Sc4CuRu3 (Im-3m)

Sc4CuRu3 was built from ScRu (Pm-3m) by replacing 25% of the Ru by Cu in an ordered pattern.

How was it computed?
Structure relaxed by PBEsol in the program VASP. Relaxed separately: the machine-learned potential PET-OMAD-S.

Computing times, on virtual CPUs of a shared Intel Xeon server
Method | k-points | One run
PBEsol (VASP) | 9×9×9 | 2.7 min on 1 CPU
PET-OMAD-S | n/a | under 1 s on 1 CPU
One run is the wall time to compute the 8-atom cell from scratch, at fixed geometry with those k-points, plus any analysis of its bands, orbitals and charges, which differs between methods.

The thermal expansion is from quasi-harmonic theory to first order, for the perfect crystal. Against 85 measured crystals, PBEsol's mean coefficient was typically 8% off in insulators and 12% in metals, mostly too low, and one time in ten a quarter off or more. The phonons were computed in supercells, with k-meshes of their own and a smearing of 0.3 eV. The learned potential's expansion is only a rough guide: typically 10% off PBEsol's, and at times a third or more. A metal's electrons add a small part, which the learned potential leaves out. The heat capacity is that of harmonic phonons and any free electrons at the static lattice, with the work of expansion. Against 97 measured crystals, PBEsol's heat capacity was typically 1.5% off, and one time in ten 5% or more.

Where are the atoms?
The crystal is cubic (Im-3m). Its primitive cell in extended XYZ format, in Å:
8
Lattice="3.1753 3.1753 3.1753 -3.1753 3.1753 -3.1753 -3.1753 -3.1753 3.1753" pbc="T T T"
Sc 1.588 1.588 1.588
Sc -1.588 1.588 1.588
Sc -1.588 -1.588 1.588
Sc -1.588 1.588 -1.588
Cu 0 0 0
Ru -3.175 0 0
Ru 0 0 3.175
Ru 0 3.175 0

What does the calculation predict?
Formation energy (eV/atom): PBEsol gives −0.481
Volume per atom (Å³): PBEsol gives 16.01, PET-OMAD-S gives 15.97
Mean linear thermal expansion coefficient at 300 K (10⁻⁶/K): PBEsol gives 9.8, PET-OMAD-S gives 9.9
Heat capacity at constant pressure at 300 K (J/(K·mol of atoms)): PBEsol gives 24.1, PET-OMAD-S gives 23.7

It has no band gap in PBEsol, and the states at the Fermi level are mainly Ru d and Sc d.

What is known of its stability?
At 0 K, PBEsol finds no imaginary vibration at the zone centre. Its PBEsol energy of mixing from ScRu and ScCu in the Pm-3m structure is −51 meV/atom.